Tetragonal ZrVAl2 from first principles

This crystal was derived from TiVAl2 (P4/mmm) by replacing Ti by Zr.

How was it computed?
r2SCAN: meta-GGA DFT, gave the structure
HSE06: hybrid DFT, relaxed for itself

Computing times, on virtual CPUs of a shared AMD EPYC server
Method | k-points | One run
r2SCAN | 13×13×4 | 27 s on 1 CPU
r2SCAN+SOC | 13×13×4 | 39 s on 1 CPU
HSE06 | 11×11×3 | 33 s on 2 CPUs
PBEsol+DMFT (w2dynamics) | 18×18×6 | not given
One run is the wall time to compute the 4-atom cell from scratch, at fixed geometry with those k-points, plus any analysis of its bands, orbitals and charges, which differs between methods. DMFT's k-points and times are for primitive cells, which can have fewer atoms, and one run covers its bands and all the iterations of its loop.

The plasma energy is the unscreened one, from the bands' slopes on the Fermi surface, which was sampled on a fine grid of its own, and not on the k-mesh. It is not the plasmon's energy, which is shifted by transitions between bands. Among metals that have been measured, Drude fits to optical data mostly come within 10% of such values for simple and noble metals. They are up to about 40% lower for transition metals and their compounds, and lower still for strongly correlated ones. The mean over directions is a root mean square. The resistivity is only the part that phonons cause in a perfect, ordered crystal, by the Boltzmann equation with harmonic phonons and no thermal expansion. In tests, half of 74 compounds measured 1.1 to 2 times r2SCAN's value, or 1.2 to 2.1 times PBEsol's, in part from their defects. A quarter measured more, carbides often several times as much, and a few about a third less than was computed. The mean over directions is the inverse of the mean conductivity, and is near a polycrystal's value. HSE06 tends to make a metal's bands too wide and its moments too large, so a GGA is often nearer to measurement.

Where are the atoms?
data_ZrVAl2
_symmetry_space_group_name_H-M 'P4/mmm'
_symmetry_Int_Tables_number 123
_cell_length_a 2.849
_cell_length_b 2.849
_cell_length_c 8.176
_cell_angle_alpha 90
_cell_angle_beta 90
_cell_angle_gamma 90
loop_
_atom_site_label
_atom_site_fract_x
_atom_site_fract_y
_atom_site_fract_z
Al1 0.5 0.5 0.2731
Zr1 0 0 0
V1 0 0 0.5

What does the calculation predict?
Formation energy (eV/atom): r2SCAN gives −0.304, HSE06 gives −0.321
Volume per atom (Å³): r2SCAN gives 16.59, HSE06 gives 16.49
Resistivity from phonons at 300 K (mean over directions), in μΩ cm: r2SCAN gives 20.9
Drude plasma energy (mean over directions), in eV: r2SCAN gives 4.63

It has no band gap in r2SCAN, and the states at the Fermi level are mainly V d and Zr d. It has none in HSE06 either. PBEsol in a DFT program disagrees on the resistivity from phonons at 300 K (mean over directions), giving 29.1 μΩ cm. Dynamical mean-field theory (PBEsol+DMFT in w2dynamics; U = 4.9 eV and J = 0.64 eV on V d) describes the paramagnet at 600 K. Such results depend on U and J. The paramagnet is a Fermi liquid. It has a mass enhancement of 1.2 and no large unscreened d moment.

What is known of its stability?
At 0 K, r2SCAN finds no imaginary vibration in a supercell of 200 atoms, though the machine-learned potential MACE-MPA-0 finds it unstable, with imaginary vibration in a supercell of 64 atoms (down to 86i cm⁻¹).